Relaxed structures: Fe2PO5

A uniaxial stress strained Fe2PO5 along [001]. Positive strain is tensile. The atoms and the rest of the lattice relaxed, so that the only stress is the imposed one.

Fe2PO5 (I41/amd), -0.8% uniaxial strain along [001], spin-polarized, relaxed in r2SCAN (VASP):
{"group": "I4_1/amd", "origin": 2, "cell": {"a": 5.353, "c": 12.385}, "sites": [["Fe", "8d", 0, 0, 0.5], ["O", "4b", 0, 0.25, 0.375], ["O", "16h", 0, 0.0116, 0.8071], ["P", "4a", 0, 0.25, 0.875]]}

Fe2PO5 (I41/amd), -0.8% uniaxial strain along [001], spin-polarized, relaxed in PBEsol (Quantum ESPRESSO):
{"group": "I4_1/amd", "origin": 2, "cell": {"a": 5.352, "c": 12.355}, "sites": [["Fe", "8c", 0, 0, 0], ["O", "4a", 0, 0.25, 0.875], ["O", "16h", 0, 0.0092, 0.3067], ["P", "4b", 0, 0.25, 0.375]]}

Fe2PO5 (I41/amd), +0.8% uniaxial strain along [001], spin-polarized, relaxed in r2SCAN (VASP):
{"group": "I4_1/amd", "origin": 2, "cell": {"a": 5.33, "c": 12.585}, "sites": [["Fe", "8d", 0, 0, 0.5], ["O", "4b", 0, 0.25, 0.375], ["O", "16h", 0, 0.0113, 0.8076], ["P", "4a", 0, 0.25, 0.875]]}

Fe2PO5 (I41/amd), +0.8% uniaxial strain along [001], spin-polarized, relaxed in PBEsol (Quantum ESPRESSO):
{"group": "I4_1/amd", "origin": 2, "cell": {"a": 5.33, "c": 12.555}, "sites": [["Fe", "8d", 0, 0, 0.5], ["O", "4b", 0, 0.25, 0.375], ["O", "16h", 0, 0.009, 0.8072], ["P", "4a", 0, 0.25, 0.875]]}

Fe2PO5 (I41/amd), +1.6% uniaxial strain along [001], spin-polarized, relaxed in r2SCAN (VASP):
{"group": "I4_1/amd", "origin": 2, "cell": {"a": 5.319, "c": 12.685}, "sites": [["Fe", "8d", 0, 0, 0.5], ["O", "4b", 0, 0.25, 0.375], ["O", "16h", 0, 0.0112, 0.8079], ["P", "4a", 0, 0.25, 0.875]]}

Fe2PO5 (I41/amd), +1.6% uniaxial strain along [001], spin-polarized, relaxed in PBEsol (Quantum ESPRESSO):
{"group": "I4_1/amd", "origin": 2, "cell": {"a": 5.318, "c": 12.654}, "sites": [["Fe", "8d", 0, 0, 0.5], ["O", "4b", 0, 0.25, 0.375], ["O", "16h", 0, 0.0089, 0.8074], ["P", "4a", 0, 0.25, 0.875]]}

Fe2PO5 (I41/amd), +1.6% uniaxial strain along [001], other dimensions held, spin-polarized, relaxed in r2SCAN (VASP):
{"group": "I4_1/amd", "origin": 2, "cell": {"a": 5.341, "c": 12.685}, "sites": [["Fe", "8d", 0, 0, 0.5], ["O", "4b", 0, 0.25, 0.375], ["O", "16h", 0, 0.0115, 0.808], ["P", "4a", 0, 0.25, 0.875]]}

Fe2PO5 (I41/amd), +1.6% uniaxial strain along [001], other dimensions held, spin-polarized, relaxed in PBEsol (Quantum ESPRESSO):
{"group": "I4_1/amd", "origin": 2, "cell": {"a": 5.341, "c": 12.654}, "sites": [["Fe", "8d", 0, 0, 0.5], ["O", "4b", 0, 0.25, 0.375], ["O", "16h", 0, 0.0092, 0.8075], ["P", "4a", 0, 0.25, 0.875]]}
